Relaxed structures: KNa2AsS4

In KNa2AsS4, a fraction x of the Na atoms was replaced by Li. Every composition used one cell of 8 atoms with 2 of these sites, and the atoms and the lattice relaxed.

KNa2AsS4 (I-42m), relaxed in LDA (our DFT code):
{"group": "I-42m", "cell": {"a": 7.016, "c": 7.805}, "sites": [["As", "2b", 0, 0, 0.5], ["K", "2a", 0, 0, 0], ["Na", "4d", 0, 0.5, 0.25], ["S", "8i", 0.1818, 0.1818, 0.3457]]}

KNa2AsS4 (I-42m), relaxed in optPBE-vdW (VASP):
{"group": "I-42m", "cell": {"a": 7.185, "c": 8.205}, "sites": [["As", "2b", 0, 0, 0.5], ["K", "2a", 0, 0, 0], ["Na", "4d", 0, 0.5, 0.25], ["S", "8i", 0.1809, 0.1809, 0.3502]]}

KNa2AsS4 (I-42m), relaxed in r2SCAN+rVV10 (our DFT code):
{"group": "I-42m", "cell": {"a": 7.105, "c": 8.031}, "sites": [["As", "2b", 0, 0, 0.5], ["K", "2a", 0, 0, 0], ["Na", "4d", 0, 0.5, 0.25], ["S", "8i", 0.1798, 0.1798, 0.3496]]}

KNa2AsS4 (I-42m), relaxed in r2SCANh (our DFT code):
{"group": "I-42m", "cell": {"a": 7.125, "c": 8.163}, "sites": [["As", "2b", 0, 0, 0.5], ["K", "2a", 0, 0, 0], ["Na", "4d", 0, 0.5, 0.25], ["S", "8i", 0.1782, 0.1782, 0.3513]]}

KNaLiAsS4 (I-4), relaxed in PBEsol (VASP):
{"group": "I-4", "cell": {"a": 6.808, "c": 8.063}, "sites": [["As", "2b", 0, 0, 0.5], ["K", "2a", 0, 0, 0], ["Li", "2c", 0, 0.5, 0.25], ["Na", "2d", 0, 0.5, 0.75], ["S", "8g", 0.1665, 0.2073, 0.3485]]}

KNaLiAsS4 (I-4), relaxed in r2SCAN (our DFT code):
{"group": "I-4", "cell": {"a": 6.832, "c": 8.19}, "sites": [["As", "2b", 0, 0, 0.5], ["K", "2a", 0, 0, 0], ["Li", "2c", 0, 0.5, 0.25], ["Na", "2d", 0, 0.5, 0.75], ["S", "8g", 0.1665, 0.2046, 0.3511]]}

KNaLiAsS4 (I-4), relaxed in LDA (our DFT code):
{"group": "I-4", "cell": {"a": 6.704, "c": 7.841}, "sites": [["As", "2b", 0, 0, 0.5], ["K", "2a", 0, 0, 0], ["Li", "2c", 0, 0.5, 0.25], ["Na", "2d", 0, 0.5, 0.75], ["S", "8g", 0.169, 0.2096, 0.346]]}

KNaLiAsS4 (I-4), relaxed in optPBE-vdW (VASP):
{"group": "I-4", "cell": {"a": 6.874, "c": 8.247}, "sites": [["As", "2b", 0, 0, 0.5], ["K", "2a", 0, 0, 0], ["Li", "2c", 0, 0.5, 0.25], ["Na", "2d", 0, 0.5, 0.75], ["S", "8g", 0.1685, 0.2072, 0.35]]}

KNaLiAsS4 (I-4), relaxed in r2SCAN+rVV10 (our DFT code):
{"group": "I-4", "cell": {"a": 6.807, "c": 8.057}, "sites": [["As", "2b", 0, 0, 0.5], ["K", "2a", 0, 0, 0], ["Li", "2c", 0, 0.5, 0.25], ["Na", "2d", 0, 0.5, 0.75], ["S", "8g", 0.1677, 0.2057, 0.3497]]}

KNaLiAsS4 (I-4), relaxed in r2SCANh (our DFT code):
{"group": "I-4", "cell": {"a": 6.822, "c": 8.19}, "sites": [["As", "2b", 0, 0, 0.5], ["K", "2a", 0, 0, 0], ["Li", "2c", 0, 0.5, 0.25], ["Na", "2d", 0, 0.5, 0.75], ["S", "8g", 0.1662, 0.2039, 0.3515]]}

KLi2AsS4 (I-42m), relaxed in PBEsol (VASP):
{"group": "I-42m", "cell": {"a": 6.55, "c": 8.132}, "sites": [["As", "2b", 0, 0, 0.5], ["K", "2a", 0, 0, 0], ["Li", "4d", 0, 0.5, 0.25], ["S", "8i", 0.1927, 0.1927, 0.3456]]}

KLi2AsS4 (I-42m), relaxed in LDA (our DFT code):
{"group": "I-42m", "cell": {"a": 6.459, "c": 7.929}, "sites": [["As", "2b", 0, 0, 0.5], ["K", "2a", 0, 0, 0], ["Li", "4d", 0, 0.5, 0.25], ["S", "8i", 0.1947, 0.1947, 0.3433]]}

KLi2AsS4 (I-42m), relaxed in r2SCANh (our DFT code):
{"group": "I-42m", "cell": {"a": 6.583, "c": 8.248}, "sites": [["As", "2b", 0, 0, 0.5], ["K", "2a", 0, 0, 0], ["Li", "4d", 0, 0.5, 0.25], ["S", "8i", 0.1904, 0.1904, 0.349]]}
